Relaxed structures: AgCd2TlS4

In AgCd2TlS4, one S atom in 16 was replaced by O, Cl or Te. All runs used one cell of 32 atoms, in which the atoms and the lattice relaxed.

AgCd2TlS4 (I-42m), relaxed in r2SCAN:
{"group": "I-42m", "cell": {"a": 5.922, "c": 11.656}, "sites": [["Ag", "2b", 0, 0, 0.5], ["Cd", "4d", 0, 0.5, 0.25], ["S", "8i", 0.2497, 0.2497, 0.6256], ["Tl", "2a", 0, 0, 0]]}

AgCd2TlS4 (I-42m), relaxed in r2SCAN+D3(BJ):
{"group": "I-42m", "cell": {"a": 5.892, "c": 11.587}, "sites": [["Ag", "2b", 0, 0, 0.5], ["Cd", "4d", 0, 0.5, 0.25], ["S", "8i", 0.2494, 0.2494, 0.6255], ["Tl", "2a", 0, 0, 0]]}

O substituting for S in AgCd2TlS4 (I-42m), 1 in 16, relaxed in r2SCAN:
32
Lattice="5.8824 5.8824 0 -5.8865 5.8865 0.0141 -0.0161 5.8984 11.4965" pbc="T T T"
Tl -0.079 5.962 0.105
Ag -2.946 8.828 0.137
S -1.541 4.408 1.506
S -4.391 7.263 1.533
S 1.474 7.424 1.506
S -1.381 10.273 1.533
Cd 0.001 2.925 2.858
Cd 2.958 5.881 2.858
Cd -3.076 5.722 3.088
Cd 0.161 8.958 3.088
S 1.46 4.422 4.302
S -1.483 7.366 4.278
S 4.41 7.355 4.325
O 1.608 10.156 4.266
Ag 0.153 11.611 5.527
Tl 2.843 8.921 5.623
Ag -0.013 5.896 5.746
Tl -2.938 8.82 5.759
S 1.42 7.448 7.145
S -1.419 10.345 7.125
S 4.316 10.345 7.145
S 1.419 13.184 7.125
Cd -2.938 11.83 8.531
Cd -0.065 14.703 8.531
Cd -0.013 8.895 8.672
Cd 2.87 11.777 8.672
S -4.435 10.317 9.942
S -1.493 7.376 10.065
S -1.531 13.296 10.06
S 1.427 10.337 10.186
Ag -2.997 8.879 11.46
Tl -5.876 11.759 11.486

O substituting for S in AgCd2TlS4 (I-42m), 1 in 16, relaxed in PBEsol:
32
Lattice="5.8181 5.8181 0 -5.8144 5.8144 0.0064 -0.0045 5.8226 11.4322" pbc="T T T"
Tl -0.066 5.885 0.098
Ag -2.901 8.719 0.112
S -1.539 4.34 1.489
S -4.315 7.203 1.503
S 1.478 7.358 1.489
S -1.385 10.133 1.503
Cd 0.004 2.895 2.84
Cd 2.923 5.814 2.84
Cd -3.041 5.665 3.06
Cd 0.153 8.86 3.06
S 1.429 4.389 4.283
S -1.44 7.258 4.255
S 4.386 7.251 4.295
O 1.567 10.069 4.252
Ag 0.133 11.503 5.519
Tl 2.818 8.818 5.59
Ag -0.011 5.829 5.715
Tl -2.897 8.715 5.722
S 1.405 7.328 7.1
S -1.37 10.228 7.078
S 4.308 10.231 7.1
S 1.408 13.006 7.078
Cd -2.886 11.676 8.485
Cd -0.04 14.522 8.485
Cd 0.004 8.776 8.616
Cd 2.86 11.632 8.616
S -4.347 10.165 9.894
S -1.484 7.302 10.009
S -1.509 13.146 10
S 1.449 10.188 10.122
Ag -2.945 8.763 11.402
Tl -5.796 11.614 11.416

O substituting for S in AgCd2TlS4 (I-42m), 1 in 16, relaxed in r2SCAN+D3(BJ):
32
Lattice="5.8551 5.8551 0 -5.8579 5.8579 0.014 -0.0153 5.8704 11.4191" pbc="T T T"
Tl -0.086 5.941 0.111
Ag -2.934 8.789 0.145
S -1.539 4.385 1.497
S -4.367 7.225 1.522
S 1.47 7.394 1.497
S -1.37 10.222 1.522
Cd 0.002 2.91 2.836
Cd 2.945 5.853 2.836
Cd -3.06 5.696 3.073
Cd 0.159 8.915 3.073
S -1.475 7.33 4.25
O 1.607 10.103 4.24
S 1.453 4.402 4.272
S 4.397 7.313 4.3
Ag 0.168 11.542 5.466
Tl 2.84 8.871 5.591
Ag -0.01 5.865 5.707
Tl -2.924 8.779 5.728
S 1.407 7.415 7.099
S -1.404 10.304 7.07
S 4.295 10.303 7.099
S 1.406 13.114 7.07
Cd -2.92 11.777 8.468
Cd -0.066 14.631 8.468
Cd -0.014 8.861 8.619
Cd 2.85 11.724 8.619
S -4.409 10.264 9.865
S -1.488 7.343 9.997
S -1.529 13.24 9.994
S 1.42 10.291 10.129
Ag -2.984 8.84 11.38
Tl -5.844 11.699 11.402

Cl substituting for S in AgCd2TlS4 (I-42m), 1 in 16, relaxed in r2SCAN:
32
Lattice="5.9347 5.9347 0 -5.9203 5.9203 -0.0299 0.0369 5.8978 11.818" pbc="T T T"
Ag 2.98 8.889 0.119
S -4.436 7.46 1.368
S -1.525 10.371 1.368
S -1.436 4.456 1.501
S 1.479 7.371 1.501
Cd -2.88 6.084 2.775
Cd -0.149 8.815 2.775
Cd 0.022 2.934 2.963
Cd 3 5.913 2.963
Cl 1.35 10.52 4.122
S 1.528 4.407 4.404
S -1.449 7.384 4.416
S 4.482 7.387 4.361
Ag 0.051 5.883 5.855
Tl -2.946 8.88 5.903
Tl 2.985 8.884 6.044
Ag -0.204 12.073 6.115
S -1.423 10.3 7.398
S 1.569 13.293 7.398
S 1.435 7.24 7.487
S 4.629 10.434 7.487
Cd 0.031 8.79 8.887
Cd -2.93 11.77 8.877
Cd 3.08 11.838 8.887
Cd 0.099 14.8 8.877
S 1.522 10.347 10.267
S -1.399 13.269 10.281
S -1.472 7.407 10.413
S -4.348 10.283 10.395
Ag 3.012 8.858 11.688
Tl -5.871 11.806 11.759
Tl 0.071 11.798 11.775

Cl substituting for S in AgCd2TlS4 (I-42m), 1 in 16, relaxed in PBEsol:
32
Lattice="5.87 5.87 0 -5.8567 5.8567 -0.02 0.0264 5.8436 11.724" pbc="T T T"
Ag 2.946 8.794 0.093
S -4.372 7.391 1.372
S -1.521 10.242 1.372
S -1.447 4.385 1.482
S 1.485 7.317 1.482
Cd -2.847 6.007 2.772
Cd -0.137 8.717 2.772
Cd 0.022 2.909 2.935
Cd 2.961 5.848 2.935
Cl 1.346 10.394 4.145
S 4.452 7.288 4.328
S 1.484 4.386 4.373
S -1.419 7.289 4.396
Ag 0.047 5.823 5.81
Tl -2.919 8.789 5.864
Tl 2.971 8.769 5.997
Ag -0.198 11.938 6.066
S -1.403 10.221 7.345
S 1.519 13.143 7.345
S 1.391 7.17 7.41
S 4.57 10.349 7.41
Cd 0.024 8.714 8.82
Cd -2.913 11.662 8.806
Cd 3.026 11.716 8.82
Cd 0.078 14.653 8.806
S 1.515 10.225 10.206
S -1.423 13.163 10.21
S -1.482 7.352 10.327
S -4.299 10.169 10.309
Ag 2.969 8.771 11.621
Tl -5.818 11.688 11.675
Tl 0.051 11.689 11.686

Cl substituting for S in AgCd2TlS4 (I-42m), 1 in 16, relaxed in r2SCAN+D3(BJ):
32
Lattice="5.9016 5.9016 0 -5.8868 5.8868 -0.0377 0.0449 5.8568 11.7468" pbc="T T T"
Ag 2.96 8.843 0.124
S -4.41 7.422 1.348
S -1.52 10.312 1.348
S -1.428 4.428 1.495
S 1.473 7.33 1.495
Cd -2.865 6.053 2.755
Cd -0.152 8.767 2.755
Cd 0.02 2.913 2.949
Cd 2.989 5.882 2.949
Cl 1.318 10.485 4.097
S 4.445 7.358 4.348
S 1.528 4.374 4.375
S -1.433 7.334 4.39
Ag 0.057 5.845 5.809
Tl -2.924 8.825 5.866
Tl 2.943 8.86 6.002
Ag -0.199 12.002 6.063
S -1.396 10.231 7.344
S 1.572 13.199 7.344
S 1.439 7.186 7.435
S 4.617 10.364 7.435
Cd 0.041 8.724 8.83
Cd -2.897 11.693 8.812
Cd 3.079 11.763 8.83
Cd 0.11 14.7 8.812
S 1.524 10.279 10.198
S -1.382 13.185 10.216
S -4.308 10.21 10.322
S -1.46 7.361 10.354
Ag 3.002 8.801 11.613
Tl -5.826 11.728 11.676
Tl 0.082 11.721 11.704

Te substituting for S in AgCd2TlS4 (I-42m), 1 in 16, relaxed in r2SCAN:
32
Lattice="5.9643 5.9643 0 -5.9604 5.9604 -0.0072 0.0091 5.9552 11.7279" pbc="T T T"
Tl 5.948 5.98 0.017
Ag 3.015 8.914 0.026
S -1.436 4.465 1.429
S 1.499 7.401 1.429
S -4.479 7.518 1.407
S -1.553 10.444 1.407
Cd -2.884 6.06 2.767
Cd -0.096 8.849 2.767
Cd 0.003 2.983 2.945
Cd 2.982 5.961 2.945
S 1.495 4.469 4.389
S -1.476 7.44 4.378
S 4.473 7.456 4.385
Te 1.359 10.569 4.413
Tl -2.974 8.939 5.834
Ag 0.002 5.962 5.861
Tl 3.017 8.912 5.925
Ag -0.194 12.122 6.158
S 1.527 7.38 7.365
S -1.534 10.384 7.399
S 4.548 10.401 7.365
S 1.545 13.462 7.399
Cd 0.02 8.882 8.762
Cd 3.046 11.909 8.762
Cd -2.99 11.884 8.863
Cd 0.045 14.919 8.863
S -1.475 7.44 10.247
S 1.528 10.401 10.154
S -1.445 13.373 10.248
S -4.454 10.418 10.339
Ag 2.998 8.931 11.635
Tl 0.074 11.855 11.655

Te substituting for S in AgCd2TlS4 (I-42m), 1 in 16, relaxed in PBEsol:
32
Lattice="5.8924 5.8924 0 -5.8911 5.8911 -0.0038 0.0045 5.8879 11.6566" pbc="T T T"
Tl 5.879 5.905 0.016
Ag 2.976 8.809 0.025
S -1.44 4.393 1.415
S 1.5 7.333 1.415
S -4.408 7.445 1.4
S -1.553 10.301 1.4
Cd -2.846 5.987 2.756
Cd -0.095 8.739 2.756
Cd 0.003 2.948 2.925
Cd 2.944 5.889 2.925
S 1.456 4.437 4.368
S -1.439 7.332 4.362
S 4.433 7.352 4.362
Te 1.328 10.456 4.387
Ag 0.004 5.888 5.826
Tl -2.941 8.834 5.801
Tl 2.981 8.804 5.895
Ag -0.192 11.977 6.105
S 1.481 7.278 7.315
S 4.506 10.304 7.315
S -1.502 10.286 7.351
S 1.498 13.287 7.351
Cd 0.014 8.783 8.713
Cd 3.002 11.771 8.713
Cd -2.962 11.75 8.809
Cd 0.034 14.747 8.809
S 1.523 10.261 10.103
S -1.482 7.374 10.193
S -1.458 13.242 10.195
S -4.387 10.279 10.28
Ag 2.955 8.83 11.577
Tl 0.063 11.722 11.585

Te substituting for S in AgCd2TlS4 (I-42m), 1 in 16, relaxed in r2SCAN+D3(BJ):
32
Lattice="5.9321 5.9321 0 -5.9289 5.9289 -0.0073 0.0089 5.9232 11.6529" pbc="T T T"
Tl 5.915 5.95 0.022
Ag 3.001 8.863 0.028
S -1.429 4.438 1.418
S 1.494 7.362 1.418
S -4.453 7.484 1.396
S -1.552 10.385 1.396
Cd -2.871 6.026 2.746
Cd -0.094 8.803 2.746
Cd 0.003 2.967 2.928
Cd 2.965 5.929 2.928
S -1.464 7.397 4.349
S 1.484 4.448 4.363
S 4.448 7.416 4.358
Te 1.339 10.526 4.389
Ag -0.001 5.933 5.823
Tl -2.958 8.89 5.791
Tl 2.994 8.87 5.883
Ag -0.206 12.071 6.136
S 1.52 7.335 7.314
S 4.529 10.344 7.314
S -1.526 10.325 7.354
S 1.539 13.391 7.354
Cd 0.021 8.829 8.702
Cd 3.035 11.843 8.702
Cd -2.976 11.818 8.81
Cd 0.046 14.84 8.81
S 1.524 10.34 10.083
S -1.469 7.402 10.182
S -1.436 13.3 10.183
S -4.428 10.36 10.281
Ag 2.984 8.881 11.553
Tl 0.078 11.787 11.579
